Relaxed structures: TaNb2N3

In TaNb2N3, one Ta atom in 5 was replaced by Hf or W. All runs used one cell of 30 atoms, in which the atoms and the lattice relaxed.

TaNb2N3 (Amm2), relaxed in r2SCAN (VASP):
{"group": "Amm2", "cell": {"a": 2.881, "b": 2.949, "c": 15.324}, "sites": [["N", "2a", 0, 0, 0.2236], ["N", "2a", 0, 0, 0.5555], ["N", "2a", 0, 0, 0.8876], ["Nb", "2b", 0.5, 0, 0.1108], ["Nb", "2b", 0.5, 0, 0.4443], ["Ta", "2b", 0.5, 0, 0.7782]]}

Hf substituting for Ta in TaNb2N3 (Amm2), 1 in 5, relaxed in r2SCAN (VASP):
30
Lattice="5.7603 2.9582 0 2.8803 -5.9166 0 -2.8801 -1.4791 -7.6789" pbc="T T T"
Nb 1.44 -5.922 -6.832
Nb -1.439 -2.961 -6.825
Nb 1.44 -2.953 -6.832
Nb 4.32 -2.958 -6.826
Nb 1.439 0.003 -6.825
N -0.024 -4.437 -5.969
N 2.904 -4.438 -5.969
N 0 -1.479 -5.951
N 2.877 -1.478 -5.955
N 2.883 1.477 -5.955
Hf 1.44 -4.437 -4.27
Ta 4.324 -4.437 -4.269
Ta 1.44 -1.47 -4.27
Ta 4.317 -1.48 -4.269
Ta 4.32 1.469 -4.27
N 5.737 -2.972 -3.426
N -0.022 -2.945 -3.427
N 2.903 -2.945 -3.426
N 0.022 -0.013 -3.427
N 2.88 0 -3.433
Nb 1.441 -2.954 -1.692
Nb 4.32 -2.958 -1.706
Nb 7.2 -2.962 -1.692
Nb 1.439 -0.003 -1.703
Nb 4.321 0.003 -1.703
N 2.878 -4.439 -0.856
N 2.881 -1.474 -0.854
N 5.763 -1.478 -0.856
N 2.88 1.474 -0.854
N 5.76 1.479 -0.846

Hf substituting for Ta in TaNb2N3 (Amm2), 1 in 5, relaxed in PBEsol (VASP):
30
Lattice="5.7223 2.9404 0 2.8615 -5.8816 0 -2.8611 -1.4702 -7.6307" pbc="T T T"
Nb 1.431 -5.886 -6.79
Nb -1.43 -2.943 -6.784
Nb 1.431 -2.936 -6.79
Nb 4.292 -2.941 -6.785
Nb 1.43 0.002 -6.784
N -0.023 -4.411 -5.939
N 2.885 -4.412 -5.939
N 0 -1.47 -5.918
N 2.859 -1.469 -5.922
N 2.864 1.469 -5.922
Hf 1.431 -4.411 -4.242
Ta 4.294 -4.411 -4.241
Ta 1.431 -1.462 -4.241
Ta 4.29 -1.471 -4.241
Ta 4.291 1.462 -4.241
N 5.7 -2.957 -3.398
N -0.022 -2.926 -3.399
N 2.884 -2.925 -3.398
N 0.022 -0.015 -3.399
N 2.861 0 -3.406
Nb 1.431 -2.936 -1.682
Nb 4.292 -2.941 -1.694
Nb 7.153 -2.946 -1.682
Nb 1.43 -0.003 -1.691
Nb 4.293 0.003 -1.691
N 2.859 -4.412 -0.852
N 5.725 -1.469 -0.852
N 2.862 -1.466 -0.849
N 2.861 1.465 -0.849
N 5.722 1.47 -0.841

W substituting for Ta in TaNb2N3 (Amm2), 1 in 5, relaxed in r2SCAN (VASP):
30
Lattice="5.7515 2.944 0 2.8757 -5.8879 0 -2.8757 -1.472 -7.6513" pbc="T T T"
Nb 1.438 -5.881 -6.795
Nb 1.438 -2.951 -6.795
Nb -1.438 -2.94 -6.798
Nb 4.314 -2.944 -6.8
Nb 1.438 -0.004 -6.798
N 0.015 -4.416 -5.922
N 2.86 -4.416 -5.922
N 5.748 -4.413 -5.928
N 0 -1.472 -5.93
N 2.879 -1.474 -5.928
W 1.438 -4.416 -4.259
Ta 4.31 -4.416 -4.259
Ta 1.438 -1.48 -4.257
Ta 4.317 -1.472 -4.259
Ta 4.313 1.48 -4.257
N 2.863 -5.883 -3.427
N 2.864 -2.95 -3.426
N 0.012 -2.949 -3.427
N 5.763 -2.938 -3.426
N 2.876 0 -3.429
Nb 1.438 -2.945 -1.703
Nb 4.314 -2.944 -1.69
Nb 7.19 -2.942 -1.703
Nb 1.439 0 -1.696
Nb 4.313 0 -1.696
N 5.751 1.472 -0.852
N 2.877 -4.417 -0.847
N 5.752 -4.413 -0.847
N 2.875 -1.475 -0.847
N 5.75 -1.471 -0.847

W substituting for Ta in TaNb2N3 (Amm2), 1 in 5, relaxed in PBEsol (VASP):
30
Lattice="5.7136 2.9271 0 2.8568 -5.8542 0 -2.8568 -1.4635 -7.6055" pbc="T T T"
Nb 1.429 -5.849 -6.755
Nb -1.428 -2.924 -6.759
Nb 1.428 -2.933 -6.755
Nb 4.285 -2.927 -6.76
Nb 1.428 -0.003 -6.759
N 0.015 -4.391 -5.889
N 2.842 -4.39 -5.889
N 5.71 -4.389 -5.897
N 0 -1.464 -5.9
N 2.86 -1.465 -5.897
W 1.428 -4.391 -4.232
Ta 4.283 -4.39 -4.233
Ta 1.428 -1.471 -4.231
Ta 4.288 -1.464 -4.233
Ta 4.285 1.471 -4.231
N 2.845 -5.847 -3.403
N 0.012 -2.934 -3.403
N 2.845 -2.935 -3.402
N 5.725 -2.919 -3.402
N 2.857 0 -3.405
Nb 1.428 -2.93 -1.692
Nb 4.285 -2.927 -1.68
Nb 7.142 -2.925 -1.692
Nb 1.429 0 -1.686
Nb 4.285 0 -1.686
N 2.859 -4.391 -0.841
N 5.714 -4.387 -0.842
N 2.856 -1.467 -0.842
N 5.712 -1.463 -0.841
N 5.714 1.464 -0.847
